Crystal record: Al2CoRh3Ni2 (Fmmm)

Al2CoRh3Ni2 was built from TiCo2Ni (P4/mmm) by replacing Ti by Al, then replacing 75% of the Co by Rh in an ordered pattern.

The geometry is from PBEsol (420 eV cutoff) under symmetry constraints. Values from the machine-learned potential PET-OMat-S and r2SCAN follow a separate relaxation.

Computing times, on virtual CPUs of a shared AMD EPYC server
Method | k-points | One run
PBEsol | 10×10×10 | 2.4 min on 1 CPU
r2SCAN | 10×10×10 | 68 s on 2 CPUs
PET-OMat-S | n/a | under 1 s on 1 CPU
PBEsol+DMFT (w2dynamics) | 8×8×8 | not given
One run is the wall time to compute the 8-atom cell from scratch, at fixed geometry with those k-points, plus any analysis of its bands, orbitals and charges, which differs between methods. DMFT's k-points and times are for primitive cells, which can have fewer atoms, and one run covers its bands and all the iterations of its loop.

The cell's proportions changed by 48% as it relaxed. The density of states is a broadened average over interpolated bands, and can be 20% or more from the value at the Fermi level itself. Bulk Al2CoRh3Ni2 was computed with parallel spins. At its relaxed geometry under PBEsol, the lower of two antiparallel starts ends about 15 meV per magnetic atom higher, and no other order was tried.

The crystal is orthorhombic (Fmmm). Its primitive cell in extended XYZ format, in Å:
8
Lattice="-4.0568 4.092 0 -4.0568 -4.092 0 4.0568 0 2.9493" pbc="T T T"
Al 0 0 0
Al -4.057 0 0
Rh 0 2.046 1.475
Rh 2.028 0 1.475
Rh -2.028 0 1.475
Co 0 -2.046 1.475
Ni -2.028 -2.046 0
Ni -2.028 2.046 0

At 0 K, PBEsol finds it unstable, with imaginary vibration at the zone centre (down to 57i cm⁻¹), though r2SCAN finds no imaginary vibration at the zone centre.

Property | PBEsol | PET-OMat-S | r2SCAN
Formation energy (eV/atom) | −0.423 | −0.433 | n/a
Spin moment per atom (μB) | 0.29 | n/a | 0.49
Volume per atom (Å³) | 12.24 | 12.68 | n/a
Bulk modulus (GPa) | 217 | 190 | n/a
Density of states within 0.4 eV of E_F (states/eV per atom) | 1.06 | n/a | 0.58
Shear modulus (GPa) | 93 | 71 | n/a
Debye temperature from elasticity (K) | 461 | 407 | n/a

It has no band gap in PBEsol, and the states at the Fermi level are mainly Ni d, Rh d and Co d. Dynamical mean-field theory (PBEsol+DMFT in w2dynamics; U = 7.3 eV and J = 0.88 eV on Co d; U = 8.5 eV and J = 0.93 eV on Ni d; U = 4.5 eV and J = 0.67 eV on Rh d) describes the paramagnet at 600 K. Such results depend on U and J. The paramagnet is a metal whose quasiparticles are damped, so its mass enhancement is rough. It has a mass enhancement of 2.2 and unscreened d moments of up to 1.0 μB.